PtPdNi6Si4 (Pm)

The starting structure is that of Ni2Si (P6_3/mmc), with 1/8 of the Ni replaced by Pt and 1/8 of the Ni replaced by Pd in one ordered arrangement.

Method
We optimised the atoms and lattice with plane-wave r2SCAN in our DFT code, keeping the symmetry. We then ran the hybrid HSE06 (our DFT code) on the result. For comparison we relaxed it with PBEsol (our DFT code) and the machine-learned potential PET-OMat-S.

Computing times, on virtual CPUs of a shared AMD EPYC server
Method | k-points | One run
r2SCAN (our DFT code) | 6×8×4 | 2.5 min on 1 CPU
r2SCAN (VASP) | 6×8×4 | not given
PBEsol (our DFT code) | 6×8×4 | 91 s on 1 CPU
r2SCAN+rVV10 (our DFT code) | 6×8×4 | 2 min on 1 CPU
HSE06 (our DFT code) | 6×8×4 | 3.5 min on 6 CPUs
PET-OMat-S | n/a | under 1 s on 1 CPU
One run is the wall time to compute the 12-atom cell from scratch, at fixed geometry with those k-points, plus any analysis of its bands, orbitals and charges, which differs between methods.

The properties listed below are for a state with no moment on Ni. HSE06 tends to make a metal's bands too wide and its moments too large, so a GGA is often nearer to measurement. The density of states is a broadened average over interpolated bands, and can be 20% or more from the value at the Fermi level itself.

Structure
The crystal is monoclinic (Pm). Its primitive cell in fractional coordinates:
a, b, c = 5.353, 3.717, 7.084 Å; α, β, γ = 90°, 90.48°, 90°
Si 0.2485 0.5 0.3594
Si 0.7362 0 0.1194
Si 0.2344 0 0.8858
Si 0.7934 0.5 0.6347
Ni 0.1462 0 0.1886
Ni 0.8424 0.5 0.3063
Ni 0.4627 0.5 0.0734
Ni 0.9559 0.5 0.9505
Ni 0.6746 0 0.8084
Ni 0.0282 0 0.5516
Pd 0.5393 0 0.4276
Pt 0.3381 0.5 0.6943

Properties
Formation energy (eV/atom): r2SCAN gives −0.529, PBEsol gives −0.615, PET-OMat-S gives −0.549
Volume per atom (Å³): r2SCAN gives 11.74, PBEsol gives 11.61, PET-OMat-S gives 12.13
Density of states within 0.4 eV of E_F (states/eV per atom): r2SCAN gives 0.34, HSE06 gives 0.25, PBEsol gives 0.36

It has no band gap in r2SCAN. It has none in HSE06 either.